Relaxed structures: La2O2Se

Hydrostatic pressure was applied to La2O2Se. The atoms and the lattice relaxed at each pressure.

La2O2Se (P-3m1), relaxed in r2SCAN (VASP):
{"group": "P-3m1", "cell": {"a": 4.089, "c": 7.166}, "sites": [["La", "2d", "1/3", "2/3", 0.2884], ["O", "2d", "1/3", "2/3", 0.6237], ["Se", "1a", 0, 0, 0]]}

La2O2Se (P-3m1), relaxed in LDA (Quantum ESPRESSO):
{"group": "P-3m1", "cell": {"a": 4.017, "c": 7.043}, "sites": [["La", "2d", "1/3", "2/3", 0.2872], ["O", "2d", "1/3", "2/3", 0.6247], ["Se", "1a", 0, 0, 0]]}

La2O2Se (P-3m1), relaxed in HSE06 (VASP):
{"group": "P-3m1", "cell": {"a": 4.077, "c": 7.15}, "sites": [["La", "2d", "1/3", "2/3", 0.2888], ["O", "2d", "1/3", "2/3", 0.6237], ["Se", "1a", 0, 0, 0]]}

La2O2Se (P-3m1), relaxed in HSEsol (VASP):
{"group": "P-3m1", "cell": {"a": 4.044, "c": 7.095}, "sites": [["La", "2d", "1/3", "2/3", 0.2883], ["O", "2d", "1/3", "2/3", 0.624], ["Se", "1a", 0, 0, 0]]}

La2O2Se (P-3m1), relaxed in optB88-vdW (SIESTA):
{"group": "P-3m1", "cell": {"a": 4.096, "c": 7.174}, "sites": [["La", "2d", "1/3", "2/3", 0.2874], ["O", "2d", "1/3", "2/3", 0.6245], ["Se", "1a", 0, 0, 0]]}

La2O2Se (P-3m1), at 0.5 GPa, relaxed in r2SCAN (VASP):
{"group": "P-3m1", "cell": {"a": 4.082, "c": 7.155}, "sites": [["La", "2d", "1/3", "2/3", 0.2882], ["O", "2d", "1/3", "2/3", 0.6239], ["Se", "1a", 0, 0, 0]]}

La2O2Se (P-3m1), at 0.5 GPa, relaxed in PBEsol (VASP):
{"group": "P-3m1", "cell": {"a": 4.039, "c": 7.082}, "sites": [["La", "2d", "1/3", "2/3", 0.2875], ["O", "2d", "1/3", "2/3", 0.6246], ["Se", "1a", 0, 0, 0]]}

La2O2Se (P-3m1), at 0.5 GPa, relaxed in HSE06 (VASP):
{"group": "P-3m1", "cell": {"a": 4.07, "c": 7.139}, "sites": [["La", "2d", "1/3", "2/3", 0.2885], ["O", "2d", "1/3", "2/3", 0.6239], ["Se", "1a", 0, 0, 0]]}

La2O2Se (P-3m1), at 0.5 GPa, relaxed in HSEsol (VASP):
{"group": "P-3m1", "cell": {"a": 4.036, "c": 7.082}, "sites": [["La", "2d", "1/3", "2/3", 0.288], ["O", "2d", "1/3", "2/3", 0.6243], ["Se", "1a", 0, 0, 0]]}

La2O2Se (P-3m1), at 0.5 GPa, relaxed in optB88-vdW (SIESTA):
{"group": "P-3m1", "cell": {"a": 4.09, "c": 7.159}, "sites": [["La", "2d", "1/3", "2/3", 0.2871], ["O", "2d", "1/3", "2/3", 0.6247], ["Se", "1a", 0, 0, 0]]}

La2O2Se (P-3m1), at 1 GPa, relaxed in r2SCAN (VASP):
{"group": "P-3m1", "cell": {"a": 4.075, "c": 7.143}, "sites": [["La", "2d", "1/3", "2/3", 0.288], ["O", "2d", "1/3", "2/3", 0.6241], ["Se", "1a", 0, 0, 0]]}

La2O2Se (P-3m1), at 1 GPa, relaxed in PBEsol (VASP):
{"group": "P-3m1", "cell": {"a": 4.033, "c": 7.071}, "sites": [["La", "2d", "1/3", "2/3", 0.2873], ["O", "2d", "1/3", "2/3", 0.6248], ["Se", "1a", 0, 0, 0]]}

La2O2Se (P-3m1), at 1 GPa, relaxed in HSE06 (VASP):
{"group": "P-3m1", "cell": {"a": 4.063, "c": 7.128}, "sites": [["La", "2d", "1/3", "2/3", 0.2883], ["O", "2d", "1/3", "2/3", 0.6241], ["Se", "1a", 0, 0, 0]]}

La2O2Se (P-3m1), at 1 GPa, relaxed in HSEsol (VASP):
{"group": "P-3m1", "cell": {"a": 4.029, "c": 7.07}, "sites": [["La", "2d", "1/3", "2/3", 0.2877], ["O", "2d", "1/3", "2/3", 0.6245], ["Se", "1a", 0, 0, 0]]}

La2O2Se (P-3m1), at 1 GPa, relaxed in optB88-vdW (SIESTA):
{"group": "P-3m1", "cell": {"a": 4.083, "c": 7.146}, "sites": [["La", "2d", "1/3", "2/3", 0.2869], ["O", "2d", "1/3", "2/3", 0.6249], ["Se", "1a", 0, 0, 0]]}

La2O2Se (P-3m1), at 2 GPa, relaxed in r2SCAN (VASP):
{"group": "P-3m1", "cell": {"a": 4.062, "c": 7.122}, "sites": [["La", "2d", "1/3", "2/3", 0.2875], ["O", "2d", "1/3", "2/3", 0.6244], ["Se", "1a", 0, 0, 0]]}

La2O2Se (P-3m1), at 2 GPa, relaxed in PBEsol (VASP):
{"group": "P-3m1", "cell": {"a": 4.02, "c": 7.049}, "sites": [["La", "2d", "1/3", "2/3", 0.2869], ["O", "2d", "1/3", "2/3", 0.6251], ["Se", "1a", 0, 0, 0]]}

La2O2Se (P-3m1), at 2 GPa, relaxed in LDA (Quantum ESPRESSO):
{"group": "P-3m1", "cell": {"a": 3.994, "c": 7.001}, "sites": [["La", "2d", "1/3", "2/3", 0.2864], ["O", "2d", "1/3", "2/3", 0.6253], ["Se", "1a", 0, 0, 0]]}

La2O2Se (P-3m1), at 2 GPa, relaxed in HSE06 (VASP):
{"group": "P-3m1", "cell": {"a": 4.05, "c": 7.106}, "sites": [["La", "2d", "1/3", "2/3", 0.2878], ["O", "2d", "1/3", "2/3", 0.6245], ["Se", "1a", 0, 0, 0]]}

La2O2Se (P-3m1), at 2 GPa, relaxed in HSEsol (VASP):
{"group": "P-3m1", "cell": {"a": 4.019, "c": 7.053}, "sites": [["La", "2d", "1/3", "2/3", 0.2874], ["O", "2d", "1/3", "2/3", 0.6247], ["Se", "1a", 0, 0, 0]]}

La2O2Se (P-3m1), at 2 GPa, relaxed in optB88-vdW (SIESTA):
{"group": "P-3m1", "cell": {"a": 4.07, "c": 7.126}, "sites": [["La", "2d", "1/3", "2/3", 0.2865], ["O", "2d", "1/3", "2/3", 0.6251], ["Se", "1a", 0, 0, 0]]}
